Tetragonal PtTeO from first principles

This crystal was built from NiTeO (P4/nmm) by replacing Ni by Pt.

How was it computed?
PBEsol: plane-wave DFT (VASP), gave the structure
HSE06: hybrid DFT (VASP), at the PBEsol geometry
PET-OMat-S: machine-learned potential, relaxed for itself

Computing times, on virtual CPUs of a shared Intel Xeon server
Method | k-points | One run
PBEsol (VASP) | 10×10×5 | 78 s on 1 CPU
r2SCAN (VASP) | 10×10×5 | 3.1 min on 2 CPUs
OFR2 (VASP) | 10×10×5 | 2.6 min on 1 CPU
HSE06 (VASP) | 10×10×6 | 35 min on 16 CPUs
PET-OMat-S | n/a | under 1 s on 1 CPU
One run is the wall time to compute the 6-atom cell from scratch, at fixed geometry with those k-points, plus any analysis of its bands, orbitals and charges, which differs between methods. HSE06 (VASP) takes its exact exchange from every second k-point along each axis.

The cell's proportions changed by 65% as it relaxed. A machine-learned potential finds that this structure, once disturbed, distorts and gains at least 190 meV per atom. HSE06 tends to make a metal's bands too wide and its moments too large, so a GGA is often nearer to measurement. The density of states is a broadened average over interpolated bands, and can be 20% or more from the value at the Fermi level itself.

Where are the atoms?
The crystal is tetragonal (P4/mmm). Its 6-atom cell in POSCAR format:
PtTeO
1.0
4.3744 0 0
0 4.3744 0
0 0 5.3295
O Pt Te
2 2 2
Direct
0 0 0
0.5 0.5 0
0.5 0 0
0 0.5 0
0.5 0 0.5
0 0.5 0.5

What is known of its stability?
At 0 K, PET-OMat-S finds it unstable, with imaginary vibration in a supercell of 48 atoms (down to 70i cm⁻¹).

What does the calculation predict?
Formation energy (eV/atom): PBEsol gives −0.006
Volume per atom (Å³): PBEsol gives 17.00, PET-OMat-S gives 17.67
Bulk modulus (GPa): PBEsol gives 146, PET-OMat-S gives 124
Density of states within 0.4 eV of E_F (states/eV per atom): PBEsol gives 0.56, HSE06 gives 0.36
Shear modulus (GPa): PBEsol gives 40, PET-OMat-S gives 38
Debye temperature from elasticity (K): PBEsol gives 250, PET-OMat-S gives 243

It has no band gap in PBEsol, and the states at the Fermi level are mainly Pt d and Te p. It has none in HSE06 either. The hybrid HSE12s in the program VASP has no result, as it failed a test of convergence.